Pb3ZnSe4 (P3m1)

This crystal was derived from Cd3ZnSe4 (P3m1; itself made from CdSe by substitution) by replacing Cd by Pb.

We optimised the atoms and lattice with plane-wave PBEsol in VASP, keeping the symmetry. We then ran the hybrid HSE06 (VASP) and revTPSS (VASP) on the result. For comparison we relaxed it with the machine-learned potential PET-OMAD-S.

Computing times, on virtual CPUs of a shared server
Method | k-points | One run
PBEsol (VASP) | 7×7×2 | 2 min on 1 CPU
revTPSS (VASP) | 7×7×2 | 18 min on 4 CPUs
HSE06 (VASP) | 4×4×1 | 2.8 min on 4 CPUs
PET-OMAD-S | n/a | under 1 s on 1 CPU
One run is the wall time to compute the 8-atom cell from scratch, at fixed geometry with those k-points, plus any analysis of its bands, orbitals and charges, which differs between methods.

The cell's proportions changed by 31% as it relaxed. A machine-learned potential finds that this structure, once disturbed, distorts and gains at least 72 meV per atom. Spin-orbit coupling is left out of the properties listed below, though the crystal holds Pb. In PBEsol, the valence edge lies off the points of symmetry and was only roughly located, which at times puts the hole mass 10% or more off.

The crystal is trigonal (P3m1). Its primitive cell in extended XYZ format, in Å:
8
Lattice="4.1117 0 0 -2.0558 3.5608 0 0 0 17.7675" pbc="T T T"
Zn 0 0 13.402
Se 0 0 7.839
Se 2.056 1.187 3.021
Se 0 0 15.965
Se 2.056 1.187 12.766
Pb 0 0 4.556
Pb 2.056 1.187 9.386
Pb 2.056 1.187 17.49

Zn has 4 Se at 2.46 to 2.56 Å; Pb has 4 Se at 2.82 to 3.38 Å.

At 0 K, PET-OMAD-S finds it unstable, with imaginary vibration at the zone centre (down to 32i cm⁻¹).

Property | Method and value
Band gap (eV) | PBEsol gives 0.66, HSE06 gives 1.19, revTPSS gives 0.77
Formation energy (eV/atom) | PBEsol gives −0.371, PET-OMAD-S gives −0.373
Volume per atom (Å³) | PBEsol gives 32.52, PET-OMAD-S gives 32.54
Harmonic-mean electron mass (m_e) | PBEsol gives 0.440
Harmonic-mean hole mass (m_e) | PBEsol gives 0.50

In PBEsol the gap is indirect; the valence edge is mainly Se p.